Relaxed structures: NbW

The crystal structure of NbW was changed from Cmmm to CuPt type or CsCl type. The composition was held, and the atoms and the lattice relaxed within each structure's symmetry.

NbW (R-3m), unstable to distortion according to a learned potential, relaxed in PBE:
{"group": "R-3m", "cell": {"a": 2.816, "c": 15.313}, "sites": [["Nb", "3a", 0, 0, 0], ["W", "3b", 0, 0, 0.5]]}
